Relaxed structures: Ca2SiO4

In Ca2SiO4, one Si atom in 5 was replaced by Se or Au. All runs used one cell of 35 atoms, in which the atoms and the lattice relaxed.

Se substituting for Si in Ca2SiO4 (I4/mmm), 1 in 5, relaxed in HSE06:
{"group": "I4/m", "cell": {"a": 8.126, "c": 11.711}, "sites": [["Ca", "4e", 0, 0, 0.3588], ["Ca", "16i", 0.1014, 0.6968, 0.147], ["O", "4c", 0, 0.5, 0], ["O", "4e", 0, 0, 0.1708], ["O", "8h", 0.0997, 0.1987, 0.5], ["O", "8h", 0.1082, 0.2128, 0], ["O", "16i", 0.0945, 0.7003, 0.3454], ["Se", "2a", 0, 0, 0], ["Si", "8h", 0.093, 0.7014, 0.5]]}

Se substituting for Si in Ca2SiO4 (I4/mmm), 1 in 5, relaxed in PBEsol:
{"group": "I4/m", "cell": {"a": 8.125, "c": 11.662}, "sites": [["Ca", "4e", 0, 0, 0.3588], ["Ca", "16i", 0.101, 0.6971, 0.1475], ["O", "4c", 0, 0.5, 0], ["O", "4e", 0, 0, 0.1723], ["O", "8h", 0.1002, 0.1985, 0.5], ["O", "8h", 0.1083, 0.2132, 0], ["O", "16i", 0.094, 0.7003, 0.3442], ["Se", "2a", 0, 0, 0], ["Si", "8h", 0.0926, 0.7015, 0.5]]}

Se substituting for Si in Ca2SiO4 (I4/mmm), 1 in 5, relaxed in r2SCAN:
{"group": "I4/m", "cell": {"a": 8.127, "c": 11.731}, "sites": [["Ca", "4e", 0, 0, 0.359], ["Ca", "16i", 0.1011, 0.6973, 0.1473], ["O", "4c", 0, 0.5, 0], ["O", "4e", 0, 0, 0.172], ["O", "8h", 0.0998, 0.1986, 0.5], ["O", "8h", 0.1084, 0.2134, 0], ["O", "16i", 0.0943, 0.7004, 0.3451], ["Se", "2a", 0, 0, 0], ["Si", "8h", 0.0926, 0.7015, 0.5]]}

Au substituting for Si in Ca2SiO4 (I4/mmm), 1 in 5, spin-polarized, relaxed in HSE06:
{"group": "P-1", "cell": {"a": 8.167, "b": 8.172, "c": 8.176, "alpha": 119.3, "beta": 119.36, "gamma": 90.47}, "sites": [["Au", "1h", 0.5, 0.5, 0.5], ["Ca", "2i", 0.0483, 0.3426, 0.3004], ["Ca", "2i", 0.1454, 0.8611, 0.5091], ["Ca", "2i", 0.2445, 0.5338, 0.0817], ["Ca", "2i", 0.3345, 0.0405, 0.2794], ["Ca", "2i", 0.4538, 0.7459, 0.9021], ["O", "1a", 0, 0, 0], ["O", "1e", 0.5, 0.5, 0], ["O", "2i", 0.0655, 0.7486, 0.1041], ["O", "2i", 0.1071, 0.0968, 0.3989], ["O", "2i", 0.1579, 0.4545, 0.6933], ["O", "2i", 0.1827, 0.1991, 0.7853], ["O", "2i", 0.2409, 0.9326, 0.8796], ["O", "2i", 0.2841, 0.2751, 0.1594], ["O", "2i", 0.3096, 0.6467, 0.5038], ["O", "2i", 0.425, 0.3598, 0.6056], ["O", "2i", 0.4492, 0.134, 0.7182], ["Si", "2i", 0.0887, 0.0925, 0.887], ["Si", "2i", 0.3018, 0.2928, 0.7023]]}

Au substituting for Si in Ca2SiO4 (I4/mmm), 1 in 5, spin-polarized, relaxed in PBEsol:
{"group": "P-1", "cell": {"a": 8.15, "b": 8.174, "c": 8.208, "alpha": 119.72, "beta": 119.48, "gamma": 90.07}, "sites": [["Au", "1h", 0.5, 0.5, 0.5], ["Ca", "2i", 0.05, 0.3451, 0.3048], ["Ca", "2i", 0.1504, 0.8656, 0.5095], ["Ca", "2i", 0.2516, 0.5449, 0.0826], ["Ca", "2i", 0.3406, 0.0459, 0.284], ["Ca", "2i", 0.4621, 0.7534, 0.9105], ["O", "1a", 0, 0, 0], ["O", "1e", 0.5, 0.5, 0], ["O", "2i", 0.0914, 0.7679, 0.1373], ["O", "2i", 0.097, 0.1079, 0.4012], ["O", "2i", 0.159, 0.4652, 0.7013], ["O", "2i", 0.1819, 0.2031, 0.7873], ["O", "2i", 0.2501, 0.3058, 0.1599], ["O", "2i", 0.2579, 0.9561, 0.9067], ["O", "2i", 0.3308, 0.6706, 0.5401], ["O", "2i", 0.4238, 0.3588, 0.6052], ["O", "2i", 0.4455, 0.1331, 0.713], ["Si", "2i", 0.085, 0.0956, 0.8873], ["Si", "2i", 0.2982, 0.2959, 0.702]]}

Au substituting for Si in Ca2SiO4 (I4/mmm), 1 in 5, spin-polarized, relaxed in r2SCAN:
{"group": "P-1", "cell": {"a": 8.174, "b": 8.177, "c": 8.182, "alpha": 119.29, "beta": 90.55, "gamma": 119.3}, "sites": [["Au", "1a", 0, 0, 0], ["Ca", "2i", 0.0459, 0.5981, 0.7537], ["Ca", "2i", 0.1641, 0.2198, 0.4586], ["Ca", "2i", 0.2552, 0.4169, 0.9651], ["Ca", "2i", 0.3548, 0.9916, 0.6389], ["Ca", "2i", 0.4519, 0.2002, 0.1573], ["O", "1c", 0, 0.5, 0], ["O", "1h", 0.5, 0.5, 0.5], ["O", "2i", 0.051, 0.7824, 0.3665], ["O", "2i", 0.0753, 0.8938, 0.1415], ["O", "2i", 0.1903, 0.9957, 0.8509], ["O", "2i", 0.2171, 0.3412, 0.2248], ["O", "2i", 0.258, 0.6197, 0.5671], ["O", "2i", 0.317, 0.7144, 0.3007], ["O", "2i", 0.3426, 0.8062, 0.0447], ["O", "2i", 0.3939, 0.101, 0.4027], ["O", "2i", 0.4333, 0.3945, 0.7506], ["Si", "2i", 0.1987, 0.7972, 0.2068], ["Si", "2i", 0.4118, 0.6134, 0.4079]]}
